Crystal record: Pb8TeSe3S4 (Pm)

Pb8TeSe3S4 was built from PbS (Pnma) by making a 2 + 2 superlattice of S and Se (111) planes, then replacing 25% of the Se by Te in an ordered pattern.

Method
HSE06: hybrid DFT (VASP), gave the structure
r2SCAN: meta-GGA DFT (VASP), relaxed for itself

Computing times, on virtual CPUs of a shared Intel Xeon server
Method | k-points | One run
HSE06 (VASP) | 4×2×1 | 6 min on 16 CPUs
r2SCAN (VASP) | 6×4×2 | 4 min on 6 CPUs
TPSS (VASP) | 6×4×2 | 10 min on 1 CPU
PBEsol0 (VASP) | 3×2×1 | 1.7 min on 12 CPUs
One run is the wall time to compute the 16-atom cell from scratch, at fixed geometry with those k-points, plus any analysis of its bands, orbitals and charges, which differs between methods. Semilocal runs correct the energies, forces and stresses of HSE06 (VASP) for a coarse k-mesh, and a single run's time leaves them out.

Spin-orbit coupling is left out of the properties listed below, though the crystal holds Pb and Te. The formation energy's elemental references include the S8 molecule. The HSE06 k-mesh is coarse, which can put its gap about 0.05 eV off.

Properties
Property | HSE06 | r2SCAN
Band gap (eV) | 0.75 | 0.60
Formation energy (eV/atom) | −0.551 | −0.645
Volume per atom (Å³) | 28.55 | 28.68

In HSE06 the gap is nearly direct in this ordered cell; the valence edge is mainly Pb s and S p. HLE16 in the program VASP disagrees on the band gap, giving 1.42 eV. The hybrid PBEsol0 in the program VASP disagrees on the band gap, giving 1.28 eV.

Stability
At 0 K, the machine-learned potential PET-OMat-S finds no imaginary vibration in a supercell of 32 atoms. Its HSE06 energy of mixing from Pb2SeS and Pb2TeS in the R-3m structure is +4 meV/atom.

Structure
The crystal is monoclinic (Pm). Its primitive cell in extended XYZ format, in Å:
16
Lattice="2.1608 3.7426 0 -6.4785 3.7404 0.0051 2.1512 -1.242 14.1275" pbc="T T T"
Te -2.161 2.495 14.068
Se 2.164 2.493 14.03
Se 2.164 2.493 3.57
Se -2.155 2.492 3.688
S -4.32 3.742 10.444
S 0.008 3.738 10.491
S 0.001 1.247 7.12
S -2.153 4.986 7.095
Pb -2.127 4.971 1.913
Pb -0.05 1.277 1.824
Pb 0.053 1.217 12.205
Pb -2.235 5.033 12.142
Pb 2.126 2.515 8.808
Pb -2.153 2.49 8.842
Pb -4.328 3.746 5.463
Pb -0.014 3.751 5.485